Relaxed structures: CoSi

In CoSi, one Si atom in 16 was replaced by Fe or Ni. All runs used one cell of 32 atoms, in which the atoms and the lattice relaxed.

CoSi (P213), relaxed in SOGGA (VASP):
{"group": "P2_13", "cell": {"a": 4.374}, "sites": [["Co", "4a", 0.1462, 0.8538, 0.3538], ["Si", "4a", 0.1563, 0.6563, 0.8437]]}

CoSi (P213), relaxed in r2SCAN+rVV10 (our DFT code):
{"group": "P2_13", "cell": {"a": 4.375}, "sites": [["Co", "4a", 0.1459, 0.8541, 0.3541], ["Si", "4a", 0.1563, 0.6563, 0.8437]]}

Fe substituting for Si in CoSi (P213), 1 in 16, spin-polarized, relaxed in r2SCAN (our DFT code):
{"group": "R3", "cell": {"a": 12.4, "c": 7.653}, "sites": [["Co", "3a", 0, 0, 0.9071], ["Co", "9b", 0.0465, 0.7008, 0.7013], ["Co", "9b", 0.0496, 0.2047, 0.7056], ["Co", "9b", 0.1349, 0.0148, 0.3611], ["Co", "9b", 0.1538, 0.4519, 0.6995], ["Co", "9b", 0.1665, 0.3336, 0.2285], ["Fe", "3a", 0, 0, 0.5966], ["Si", "9b", 0.0213, 0.8842, 0.1358], ["Si", "9b", 0.0216, 0.3856, 0.1354], ["Si", "9b", 0.0308, 0.8156, 0.471], ["Si", "9b", 0.1658, 0.8317, 0.9271], ["Si", "9b", 0.1893, 0.7186, 0.4668]]}

Fe substituting for Si in CoSi (P213), 1 in 16, spin-polarized, relaxed in PBEsol (our DFT code):
{"group": "R3", "cell": {"a": 12.383, "c": 7.659}, "sites": [["Co", "3a", 0, 0, 0.9086], ["Co", "9b", 0.0464, 0.7008, 0.7014], ["Co", "9b", 0.05, 0.2053, 0.7042], ["Co", "9b", 0.1343, 0.0152, 0.3614], ["Co", "9b", 0.1534, 0.4511, 0.7], ["Co", "9b", 0.1662, 0.3334, 0.2285], ["Fe", "3a", 0, 0, 0.5977], ["Si", "9b", 0.0216, 0.8847, 0.1357], ["Si", "9b", 0.0217, 0.3861, 0.1354], ["Si", "9b", 0.0307, 0.816, 0.4718], ["Si", "9b", 0.166, 0.8318, 0.9269], ["Si", "9b", 0.1905, 0.7184, 0.4661]]}

Fe substituting for Si in CoSi (P213), 1 in 16, spin-polarized, relaxed in SOGGA (VASP):
{"group": "R3", "cell": {"a": 12.352, "c": 7.635}, "sites": [["Co", "3a", 0, 0, 0.9081], ["Co", "9b", 0.0468, 0.7007, 0.701], ["Co", "9b", 0.0501, 0.2049, 0.7039], ["Co", "9b", 0.1343, 0.0153, 0.3616], ["Co", "9b", 0.1531, 0.4509, 0.7], ["Co", "9b", 0.1663, 0.3334, 0.2292], ["Fe", "3a", 0, 0, 0.5977], ["Si", "9b", 0.0213, 0.8846, 0.1356], ["Si", "9b", 0.0215, 0.3859, 0.1353], ["Si", "9b", 0.0308, 0.816, 0.4715], ["Si", "9b", 0.166, 0.832, 0.9273], ["Si", "9b", 0.19, 0.7183, 0.4661]]}

Fe substituting for Si in CoSi (P213), 1 in 16, spin-polarized, relaxed in r2SCAN+rVV10 (our DFT code):
{"group": "R3", "cell": {"a": 12.376, "c": 7.638}, "sites": [["Co", "3a", 0, 0, 0.9071], ["Co", "9b", 0.0466, 0.7007, 0.7012], ["Co", "9b", 0.0496, 0.2046, 0.7054], ["Co", "9b", 0.1349, 0.0149, 0.3612], ["Co", "9b", 0.1537, 0.4518, 0.6995], ["Co", "9b", 0.1665, 0.3336, 0.2287], ["Fe", "3a", 0, 0, 0.5966], ["Si", "9b", 0.0212, 0.8842, 0.1358], ["Si", "9b", 0.0215, 0.3856, 0.1354], ["Si", "9b", 0.0308, 0.8156, 0.4709], ["Si", "9b", 0.1658, 0.8317, 0.9272], ["Si", "9b", 0.1893, 0.7186, 0.4668]]}

Ni substituting for Si in CoSi (P213), 1 in 16, spin-polarized, relaxed in r2SCAN (our DFT code):
{"group": "R3", "cell": {"a": 12.383, "c": 7.688}, "sites": [["Co", "3a", 0, 0, 0.9133], ["Co", "9b", 0.0013, 0.5017, 0.8923], ["Co", "9b", 0.0429, 0.7016, 0.7051], ["Co", "9b", 0.051, 0.2105, 0.7058], ["Co", "9b", 0.1367, 0.0155, 0.3576], ["Co", "9b", 0.1543, 0.4504, 0.7008], ["Ni", "3a", 0, 0, 0.5966], ["Si", "9b", 0.0211, 0.8863, 0.1366], ["Si", "9b", 0.0226, 0.3875, 0.136], ["Si", "9b", 0.03, 0.8211, 0.4745], ["Si", "9b", 0.1662, 0.8316, 0.9276], ["Si", "9b", 0.188, 0.1375, 0.7937]]}

Ni substituting for Si in CoSi (P213), 1 in 16, spin-polarized, relaxed in PBEsol (our DFT code) (doubtful):
{"group": "R3", "cell": {"a": 12.365, "c": 7.669}, "sites": [["Co", "3a", 0, 0, 0.9104], ["Co", "9b", 0.0441, 0.7002, 0.7036], ["Co", "9b", 0.0504, 0.2087, 0.7068], ["Co", "9b", 0.1357, 0.0157, 0.3581], ["Co", "9b", 0.1543, 0.4513, 0.6995], ["Co", "9b", 0.1661, 0.3335, 0.2278], ["Ni", "3a", 0, 0, 0.5953], ["Si", "9b", 0.0218, 0.8852, 0.1354], ["Si", "9b", 0.0226, 0.3874, 0.1361], ["Si", "9b", 0.0304, 0.8193, 0.475], ["Si", "9b", 0.1653, 0.8308, 0.9272], ["Si", "9b", 0.1907, 0.1398, 0.7952]]}

Ni substituting for Si in CoSi (P213), 1 in 16, spin-polarized, relaxed in r2SCAN+rVV10 (our DFT code):
{"group": "R3", "cell": {"a": 12.359, "c": 7.672}, "sites": [["Co", "3a", 0, 0, 0.9131], ["Co", "9b", 0.0013, 0.5017, 0.8926], ["Co", "9b", 0.0431, 0.7015, 0.7048], ["Co", "9b", 0.0511, 0.2103, 0.7057], ["Co", "9b", 0.1366, 0.0156, 0.3578], ["Co", "9b", 0.1541, 0.4503, 0.7008], ["Ni", "3a", 0, 0, 0.5965], ["Si", "9b", 0.021, 0.8863, 0.1365], ["Si", "9b", 0.0226, 0.3875, 0.136], ["Si", "9b", 0.0301, 0.821, 0.4743], ["Si", "9b", 0.1662, 0.8316, 0.9277], ["Si", "9b", 0.1882, 0.1377, 0.7938]]}
